Relaxed structures: SnSi4CGe4

In SnSi4CGe4, every Sn atom was replaced by Ta or Pb. Each began in the structure of SnSi4CGe4, and the atoms and the lattice relaxed within its symmetry.

SnSi4CGe4 (R3m), unstable to distortion according to a learned potential, relaxed in PBE (VASP):
{"group": "R3m", "cell": {"a": 3.883, "c": 48.237}, "sites": [["C", "3a", 0, 0, 0.1461], ["Ge", "3a", 0, 0, 0.3518], ["Ge", "3a", 0, 0, 0.5507], ["Ge", "3a", 0, 0, 0.7526], ["Ge", "3a", 0, 0, 0.9509], ["Si", "3a", 0, 0, 0.0011], ["Si", "3a", 0, 0, 0.402], ["Si", "3a", 0, 0, 0.6002], ["Si", "3a", 0, 0, 0.8027], ["Sn", "3a", 0, 0, 0.1919]]}

SnSi4CGe4 (R3m), unstable to distortion according to a learned potential, relaxed in r2SCAN (VASP):
{"group": "R3m", "cell": {"a": 3.857, "c": 47.817}, "sites": [["C", "3a", 0, 0, 0.8537], ["Ge", "3a", 0, 0, 0.0492], ["Ge", "3a", 0, 0, 0.2475], ["Ge", "3a", 0, 0, 0.4494], ["Ge", "3a", 0, 0, 0.6483], ["Si", "3a", 0, 0, 0.1974], ["Si", "3a", 0, 0, 0.3999], ["Si", "3a", 0, 0, 0.598], ["Si", "3a", 0, 0, 0.9989], ["Sn", "3a", 0, 0, 0.8076]]}

SnSi4CGe4 (R3m), unstable to distortion according to a learned potential, relaxed in PBEsol (CP2K):
{"group": "R3m", "cell": {"a": 3.871, "c": 48.348}, "sites": [["C", "3a", 0, 0, 0.8543], ["Ge", "3a", 0, 0, 0.0489], ["Ge", "3a", 0, 0, 0.2473], ["Ge", "3a", 0, 0, 0.4492], ["Ge", "3a", 0, 0, 0.6481], ["Si", "3a", 0, 0, 0.1973], ["Si", "3a", 0, 0, 0.3998], ["Si", "3a", 0, 0, 0.5979], ["Si", "3a", 0, 0, 0.9988], ["Sn", "3a", 0, 0, 0.8083]]}

TaSi4CGe4 (R3m), unstable to distortion according to a learned potential, relaxed in r2SCAN (VASP):
{"group": "R3m", "cell": {"a": 3.818, "c": 46.401}, "sites": [["C", "3a", 0, 0, 0.8579], ["Ge", "3a", 0, 0, 0.0497], ["Ge", "3a", 0, 0, 0.2434], ["Ge", "3a", 0, 0, 0.4523], ["Ge", "3a", 0, 0, 0.6462], ["Si", "3a", 0, 0, 0.1916], ["Si", "3a", 0, 0, 0.4012], ["Si", "3a", 0, 0, 0.5945], ["Si", "3a", 0, 0, 0.998], ["Ta", "3a", 0, 0, 0.8152]]}

TaSi4CGe4 (R3m), unstable to distortion according to a learned potential, relaxed in PBEsol (CP2K):
{"group": "R3m", "cell": {"a": 3.811, "c": 46.734}, "sites": [["C", "3a", 0, 0, 0.1408], ["Ge", "3a", 0, 0, 0.3546], ["Ge", "3a", 0, 0, 0.5471], ["Ge", "3a", 0, 0, 0.7579], ["Ge", "3a", 0, 0, 0.9504], ["Si", "3a", 0, 0, 0.0021], ["Si", "3a", 0, 0, 0.4062], ["Si", "3a", 0, 0, 0.5982], ["Si", "3a", 0, 0, 0.8098], ["Ta", "3a", 0, 0, 0.183]]}

PbSi4CGe4 (R3m), unstable to distortion according to a learned potential, relaxed in PBE (VASP):
{"group": "R3m", "cell": {"a": 3.589, "c": 57.277}, "sites": [["C", "3a", 0, 0, 0.8669], ["Ge", "3a", 0, 0, 0.0371], ["Ge", "3a", 0, 0, 0.2504], ["Ge", "3a", 0, 0, 0.4329], ["Ge", "3a", 0, 0, 0.6438], ["Pb", "3a", 0, 0, 0.8236], ["Si", "3a", 0, 0, 0.2077], ["Si", "3a", 0, 0, 0.3901], ["Si", "3a", 0, 0, 0.6022], ["Si", "3a", 0, 0, 0.9954]]}

PbSi4CGe4 (R3m), unstable to distortion according to a learned potential, relaxed in r2SCAN (VASP):
{"group": "R3m", "cell": {"a": 3.58, "c": 56.745}, "sites": [["C", "3a", 0, 0, 0.1329], ["Ge", "3a", 0, 0, 0.356], ["Ge", "3a", 0, 0, 0.5676], ["Ge", "3a", 0, 0, 0.7493], ["Ge", "3a", 0, 0, 0.9629], ["Pb", "3a", 0, 0, 0.1764], ["Si", "3a", 0, 0, 0.0047], ["Si", "3a", 0, 0, 0.3978], ["Si", "3a", 0, 0, 0.6104], ["Si", "3a", 0, 0, 0.792]]}

PbSi4CGe4 (R3m), unstable to distortion according to a learned potential, relaxed in PBEsol (CP2K):
{"group": "R3m", "cell": {"a": 3.564, "c": 57.209}, "sites": [["C", "3a", 0, 0, 0.1337], ["Ge", "3a", 0, 0, 0.3562], ["Ge", "3a", 0, 0, 0.5659], ["Ge", "3a", 0, 0, 0.7504], ["Ge", "3a", 0, 0, 0.9622], ["Pb", "3a", 0, 0, 0.1774], ["Si", "3a", 0, 0, 0.0041], ["Si", "3a", 0, 0, 0.398], ["Si", "3a", 0, 0, 0.6088], ["Si", "3a", 0, 0, 0.7933]]}
